Orthorhombic In4AuSbAs4 from first principles

This crystal was modelled from In4GaSb5 (Imm2; itself made from GaAl4Sb5 by substitution) by replacing Ga by Au, then replacing 80% of the Sb by As in an ordered pattern.

The DFT code relaxed the cell in r2SCAN, with the DFT code's soft PAW datasets, plane waves to 500 eV, Gaussian smearing of 0.1 eV. A copy was also relaxed with the hybrid HSE06, PBEsol and the machine-learned potential MACE-MPA-0.

Computing times, on virtual CPUs of a shared AMD EPYC server
Method | k-points | One run
r2SCAN | 6×6×6 | 2.6 min on 1 CPU
PBEsol | 6×6×6 | 1.7 min on 1 CPU
HSE06 | 6×6×6 | 83 s on 12 CPUs
MACE-MPA-0 | n/a | under 1 s on 1 CPU
One run is the wall time to compute the 10-atom cell from scratch, at fixed geometry with those k-points, plus any analysis of its bands, orbitals and charges, which differs between methods.

HSE06 tends to make a metal's bands too wide and its moments too large, so a GGA is often nearer to measurement. The density of states is a broadened average over interpolated bands, and can be 20% or more from the value at the Fermi level itself.

The crystal is orthorhombic (Imm2). Its primitive cell in fractional coordinates:
a, b, c = 4.304, 6.033, 11.685 Å; α, β, γ = 75.04°, 100.61°, 90°
Au 0 0.0392 0
In 0.3966 0.5953 0.7931
In 0.8002 0.1966 0.6004
In 0.1998 0.797 0.3996
In 0.6034 0.3885 0.2069
Sb 0.5 0.774 0
As 0.9002 0.3358 0.8004
As 0.2985 0.9452 0.597
As 0.7015 0.5422 0.403
As 0.0998 0.1362 0.1996

At 0 K, r2SCAN finds no imaginary vibration at the zone centre.

Property | r2SCAN | HSE06 | PBEsol | MACE-MPA-0
Formation energy (eV/atom) | −0.210 | −0.166 | −0.059 | −0.148
Volume per atom (Å³) | 28.77 | 28.77 | 28.42 | 29.94
Bulk modulus (GPa) | n/a | n/a | 55 | 52
Density of states within 0.4 eV of E_F (states/eV per atom) | 0.36 | 0.31 | 0.38 | n/a
Shear modulus (GPa) | n/a | n/a | 12 | 19
Debye temperature from elasticity (K) | n/a | n/a | 155 | 190

It has no band gap in r2SCAN. It has none in HSE06 either.